Relaxed structures: Ge15Si

One point defect at a time was put into Ge15Si: Ge vacancy (site 2 of 5); Ge vacancy (site 3 of 5). The perfect cell has 32 atoms. Its lattice was held, and the atoms relaxed.

A neutral Ge vacancy (site 2 of 5) in Ge15Si (Fmm2), 32-atom cell, relaxed in r2SCAN (VASP):
31
Lattice="-5.661 -5.661 0 5.6594 -5.6594 0 2.8297 -2.8297 11.3071" pbc="T T T"
Si -2.852 -8.449 0.055
Ge -5.589 -5.699 0.068
Ge -0.072 -5.622 0.068
Si -2.81 -2.872 0.055
Ge 1.425 -7.087 1.37
Ge 4.233 -4.232 1.37
Ge -4.094 -7.004 1.601
Ge -1.568 -4.317 1.601
Ge -0.001 -8.49 2.805
Ge 2.829 -5.66 2.817
Ge 0 -2.83 2.812
Ge 1.55 -10.011 4.019
Ge -1.552 -6.969 4.019
Ge 4.267 -7.068 4.251
Ge 1.392 -4.251 4.251
Ge 0.073 -11.291 5.596
Ge 2.819 -8.537 5.586
Ge -2.821 -8.443 5.586
Ge -0.076 -5.69 5.596
Ge -1.39 -9.873 7.02
Ge 1.388 -7.108 7.02
Ge 4.241 -9.896 7.077
Ge 7.077 -7.083 7.077
Ge 2.829 -5.66 8.438
Ge 2.829 -11.32 8.508
Ge -0.001 -8.49 8.497
Ge 5.659 -8.49 8.536
Ge 1.391 -9.925 9.94
Ge -1.393 -7.056 9.94
Ge 4.227 -7.025 9.954
Ge 1.432 -4.295 9.954

A neutral Ge vacancy (site 2 of 5) in Ge15Si (Fmm2), 32-atom cell, relaxed in PBEsol (GPAW):
31
Lattice="-5.6703 -5.6703 0 5.6728 -5.6728 0 2.8364 -2.8364 11.3226" pbc="T T T"
Si -2.866 -8.439 0.079
Ge -5.583 -5.714 0.088
Ge -0.086 -5.628 0.088
Si -2.803 -2.903 0.079
Ge -1.42 -9.901 1.372
Ge 1.424 -7.114 1.372
Ge -4.033 -6.936 1.674
Ge -1.636 -4.406 1.674
Ge 2.837 -5.672 2.825
Ge 0.001 -2.836 2.77
Ge 0.002 -8.507 2.857
Ge 1.62 -10.108 3.955
Ge -1.616 -6.907 3.955
Ge 4.286 -7.096 4.245
Ge 1.388 -4.248 4.245
Ge 0.094 -11.313 5.588
Ge 2.821 -8.578 5.574
Ge -2.817 -8.437 5.574
Ge -0.09 -5.701 5.588
Ge -1.383 -9.885 7.003
Ge 1.387 -7.129 7.003
Ge 4.259 -9.909 7.091
Ge 7.087 -7.108 7.091
Ge 2.837 -5.672 8.429
Ge 2.838 -11.344 8.517
Ge 0.002 -8.507 8.506
Ge 5.673 -8.509 8.583
Ge 1.399 -9.946 9.955
Ge -1.395 -7.069 9.955
Ge 4.226 -7.026 9.985
Ge 1.448 -4.318 9.985

A neutral Ge vacancy (site 3 of 5) in Ge15Si (Fmm2), 32-atom cell, relaxed in r2SCAN (VASP):
31
Lattice="-5.661 -5.661 0 5.6594 -5.6594 0 2.8297 -2.8297 11.3071" pbc="T T T"
Ge 5.644 -5.644 0.001
Si 2.788 -8.449 0.124
Ge 0.129 -5.79 0.255
Ge -1.433 -4.228 1.411
Ge 4.216 -4.216 1.413
Ge 1.432 -1.432 1.392
Ge 0.129 -8.332 2.569
Ge 2.671 -5.79 2.569
Ge -2.84 -5.654 2.847
Ge -0.007 -2.821 2.847
Ge 1.364 -9.83 4.162
Ge -1.352 -7.102 4.174
Ge 4.169 -7.025 4.162
Ge 1.441 -4.309 4.174
Ge 2.823 -8.484 5.625
Ge -0.004 -5.657 5.649
Ge 5.622 -5.622 5.616
Ge 2.862 -2.862 5.613
Ge 7.075 -7.075 7.028
Ge 4.233 -9.894 7.063
Ge 1.417 -7.078 7.078
Ge 4.244 -4.244 7.129
Ge 2.821 -11.319 8.494
Ge 5.658 -8.482 8.494
Ge 0.037 -8.475 8.55
Ge 2.814 -5.698 8.55
Ge 1.46 -9.907 9.999
Ge 4.246 -7.121 9.999
Ge -1.385 -7.016 9.965
Ge 1.355 -4.275 9.965
Si 5.666 -5.666 11.303

A neutral Ge vacancy (site 3 of 5) in Ge15Si (Fmm2), 32-atom cell, relaxed in PBEsol (GPAW):
31
Lattice="-5.6703 -5.6703 0 5.6728 -5.6728 0 2.8364 -2.8364 11.3226" pbc="T T T"
Ge 5.648 -5.648 0.008
Si 2.852 -2.852 0.004
Si 2.709 -8.38 0.219
Ge 0.188 -5.858 0.309
Ge -1.436 -4.234 1.372
Ge 1.435 -1.435 1.39
Ge 4.228 -4.228 1.454
Ge 0.214 -8.285 2.497
Ge 2.615 -5.884 2.497
Ge -2.831 -5.66 2.85
Ge -0.01 -2.839 2.85
Ge 1.364 -9.836 4.147
Ge 4.166 -7.034 4.147
Ge -1.325 -7.13 4.152
Ge 1.459 -4.346 4.152
Ge 2.833 -8.503 5.628
Ge 5.622 -5.622 5.614
Ge 2.885 -2.885 5.601
Ge 0 -5.67 5.651
Ge 7.095 -7.095 7.006
Ge 4.247 -9.917 7.072
Ge 1.423 -7.093 7.09
Ge 4.251 -4.251 7.167
Ge 2.825 -11.348 8.503
Ge 5.678 -8.495 8.503
Ge 0.043 -8.477 8.591
Ge 2.806 -5.713 8.591
Ge 1.48 -9.923 10.026
Ge 4.253 -7.151 10.026
Ge -1.383 -7.002 10.005
Ge 1.332 -4.287 10.005
